Relaxed structures: V6GaNi

In V6GaNi, a fraction x of the Ni atoms was replaced by Pd. Every composition used one cell of 16 atoms with 2 of these sites, and the atoms and the lattice relaxed.

V12Ga2NiPd (Fm-3), spin-polarized, relaxed in PBEsol (VASP):
{"group": "Fm-3", "cell": {"a": 9.403}, "sites": [["Ga", "8c", 0.25, 0.25, 0.25], ["Ni", "4a", 0, 0, 0], ["Pd", "4b", 0, 0, 0.5], ["V", "48h", 0, 0.2439, 0.1228]]}

V6GaPd (Pm-3), relaxed in r2SCAN (VASP):
{"group": "Pm-3", "cell": {"a": 4.772}, "sites": [["Ga", "1a", 0, 0, 0], ["Pd", "1b", 0.5, 0.5, 0.5], ["V", "6f", 0, 0.5, 0.2507]]}

V6GaPd (Pm-3), relaxed in PBEsol (VASP):
{"group": "Pm-3", "cell": {"a": 4.737}, "sites": [["Ga", "1a", 0, 0, 0], ["Pd", "1b", 0.5, 0.5, 0.5], ["V", "6f", 0, 0.5, 0.2512]]}
